Relaxed structures: HfZr2N3

One point defect at a time was put into HfZr2N3: N vacancy (next to 2 Hf and 4 Zr); N vacancy (next to 3 Hf and 3 Zr); Zr-on-Hf antisite. The perfect cell has 24 atoms. Its lattice was held, and the atoms relaxed.

HfZr2N3 (P21/m), relaxed in PBEsol (VASP):
{"group": "P2_1/m", "cell": {"a": 4.534, "b": 4.535, "c": 7.167, "beta": 108.44}, "sites": [["Hf", "2e", 0.4162, 0.75, 0.8324], ["N", "2e", 0.0829, 0.25, 0.1659], ["N", "2e", 0.2528, 0.75, 0.5057], ["N", "2e", 0.4197, 0.25, 0.8394], ["Zr", "2e", 0.0849, 0.75, 0.1697], ["Zr", "2e", 0.2509, 0.25, 0.5018]]}

A neutral N vacancy (next to 2 Hf and 4 Zr) in HfZr2N3 (P21/m), 24-atom cell, relaxed in PBEsol (VASP):
23
Lattice="-1.4342 4.3011 4.5346 1.4342 -4.3011 4.5346 5.7328 4.3013 0" pbc="T T T"
N 4.654 3.942 1.132
Zr 1.089 0.363 1.162
Hf 1.776 -1.721 3.401
N 3.904 -1.086 3.401
N 1.072 0.358 3.401
Zr 3.242 1.08 3.401
N 5.413 1.808 3.401
Hf 0.387 2.443 3.401
N 2.473 3.209 3.401
Zr 4.637 3.939 3.401
Zr 1.848 5.397 3.401
N 3.977 6.106 3.401
Zr 1.089 0.363 5.64
N 1.758 -1.805 5.668
Zr 3.926 -1.081 5.662
N 3.268 1.09 5.664
Hf 5.378 1.794 5.676
N 0.323 2.497 5.669
Zr 2.492 3.22 5.675
N 4.654 3.942 5.67
N 1.834 5.391 5.672
Hf 3.944 6.096 5.661
Zr 4.587 3.916 7.936

A neutral N vacancy (next to 3 Hf and 3 Zr) in HfZr2N3 (P21/m), 24-atom cell, relaxed in PBEsol (VASP):
23
Lattice="-1.4342 4.3011 4.5346 1.4342 -4.3011 4.5346 5.7328 4.3013 0" pbc="T T T"
Zr 1.083 0.361 1.129
Zr 2.505 3.225 1.137
N 4.66 3.944 1.134
Hf 1.807 -1.788 3.401
N 3.919 -1.079 3.401
N 1.068 0.354 3.401
Zr 3.216 1.074 3.401
N 5.403 1.802 3.401
Hf 0.423 2.53 3.401
N 2.484 3.219 3.401
Zr 4.65 3.92 3.401
Hf 5.371 1.791 5.603
N 1.764 -1.801 5.662
Zr 1.083 0.361 5.672
N 3.254 1.084 5.662
N 0.329 2.5 5.675
Zr 2.505 3.225 5.665
N 4.66 3.944 5.668
N 1.82 5.385 5.674
Hf 3.936 6.092 5.734
N 1.066 0.351 7.936
Zr 3.165 1.057 7.936
Zr 4.646 3.959 7.936

A neutral Zr-on-Hf antisite in HfZr2N3 (P21/m), 24-atom cell, relaxed in PBEsol (VASP):
24
Lattice="-1.4342 4.3011 4.5346 1.4342 -4.3011 4.5346 5.7328 4.3013 0" pbc="T T T"
Zr 1.085 0.366 1.134
N 4.676 3.916 1.134
Hf 1.795 -1.791 3.405
N 3.903 -1.088 3.401
N 1.073 0.358 3.401
Zr 3.24 1.081 3.405
N 5.415 1.806 3.369
Hf 0.36 2.51 3.397
N 2.469 3.213 3.401
Zr 4.638 3.936 3.401
Zr 1.806 5.382 3.397
N 3.981 6.107 3.432
N 1.789 -1.794 5.668
Zr 3.942 -1.073 5.668
Zr 1.082 0.356 5.668
N 3.221 1.074 5.668
Zr 5.367 1.79 5.668
N 0.326 2.498 5.668
Zr 2.507 3.223 5.668
N 4.65 3.974 5.668
N 1.823 5.387 5.668
Hf 3.935 6.092 5.668
N 1.073 0.358 7.936
Zr 4.638 3.936 7.935
